Relaxed structures: Na3Sb

In Na3Sb, a fraction x of the Na atoms was replaced by Li. Every composition used one cell of 8 atoms with 6 of these sites, and the atoms and the lattice relaxed.

Na2LiSb (P63mc), relaxed in BLYP+D3(BJ) (SIESTA):
{"group": "P6_3mc", "cell": {"a": 4.967, "c": 8.372}, "sites": [["Li", "2b", "1/3", "2/3", 0.8905], ["Na", "2a", 0, 0, 0.3261], ["Na", "2b", "1/3", "2/3", 0.5677], ["Sb", "2b", "1/3", "2/3", 0.2157]]}

Na3Li3Sb2 (P-6m2), relaxed in BLYP+D3(BJ) (SIESTA):
{"group": "P-6m2", "cell": {"a": 4.867, "c": 8.586}, "sites": [["Li", "1a", 0, 0, 0], ["Li", "2h", "1/3", "2/3", 0.3369], ["Na", "1b", 0, 0, 0.5], ["Na", "2i", "2/3", "1/3", 0.1651], ["Sb", "1c", "1/3", "2/3", 0], ["Sb", "1f", "2/3", "1/3", 0.5]]}

NaLi5Sb2 (P3m1), relaxed in PBE (ABINIT):
{"group": "P3m1", "cell": {"a": 4.757, "c": 8.771}, "sites": [["Li", "1a", 0, 0, 0.0855], ["Li", "1b", "1/3", "2/3", 0.2119], ["Li", "1b", "1/3", "2/3", 0.7679], ["Li", "1c", "2/3", "1/3", 0.6023], ["Li", "1c", "2/3", "1/3", 0.9175], ["Na", "1a", 0, 0, 0.4156], ["Sb", "1a", 0, 0, 0.7635], ["Sb", "1c", "2/3", "1/3", 0.2359]]}

NaLi5Sb2 (P3m1), relaxed in BLYP+D3(BJ) (SIESTA):
{"group": "P3m1", "cell": {"a": 4.562, "c": 8.274}, "sites": [["Li", "1a", 0, 0, 0.0874], ["Li", "1b", "1/3", "2/3", 0.2046], ["Li", "1b", "1/3", "2/3", 0.772], ["Li", "1c", "2/3", "1/3", 0.5965], ["Li", "1c", "2/3", "1/3", 0.917], ["Na", "1a", 0, 0, 0.4176], ["Sb", "1a", 0, 0, 0.7659], ["Sb", "1c", "2/3", "1/3", 0.239]]}
